Relaxed structures: SnBiSbTe4

In a sheet of SnBiSbTe4, every Bi atom was replaced by Sc, Ga, Y or La. Each began in the structure of SnBiSbTe4, and the atoms and the in-plane lattice relaxed within its symmetry.

A sheet of SnScSbTe4, relaxed in PBE (GPAW):
7
Lattice="-4.3114 0 0 2.1557 -3.7338 0 0 0 23.8679" pbc="T T F"
Te 0 0 6.335
Sb 0 -2.489 7.997
Te -2.156 -1.245 10.019
Sn 0 0 11.911
Te 0 -2.489 13.925
Sc -2.156 -1.245 15.772
Te 0 0 17.199

A sheet of SnGaSbTe4, unstable to distortion according to a learned potential, relaxed in PBE (GPAW):
7
Lattice="-4.2722 0 0 2.1361 -3.6999 0 0 0 23.72" pbc="T T F"
Te 0 0 6.262
Sb 0 -2.467 7.962
Te -2.136 -1.233 9.979
Sn 0 0 11.923
Te 0 -2.467 13.805
Ga -2.136 -1.233 15.704
Te 0 0 17.012

A sheet of SnYSbTe4, relaxed in PBE (GPAW):
7
Lattice="-4.3954 0 0 2.1977 -3.8066 0 0 0 24.0514" pbc="T T F"
Te 0 0 6.453
Sb 0 -2.538 8.077
Te -2.198 -1.269 10.064
Sn 0 0 11.924
Te 0 -2.538 13.9
Y -2.198 -1.269 15.905
Te 0 0 17.471

A sheet of SnLaSbTe4, relaxed in PBE (GPAW):
7
Lattice="-4.4938 0 0 2.2469 -3.8918 0 0 0 24.2076" pbc="T T F"
Te 0 0 6.57
Sb 0 -2.595 8.153
Te -2.247 -1.297 10.101
Sn 0 0 11.931
Te 0 -2.595 13.86
La -2.247 -1.297 16.018
Te 0 0 17.702

A sheet of SnYSbTe4, held on the lattice of SnBiSbTe4, relaxed in PBE (GPAW):
7
Lattice="-4.4019 0 0 2.2009 -3.8121 0 0 0 24.1868" pbc="T T F"
Te 0 0 6.532
Sb 0 -2.541 8.153
Te -2.201 -1.271 10.138
Sn 0 0 11.995
Te 0 -2.541 13.969
Y -2.201 -1.271 15.972
Te 0 0 17.533
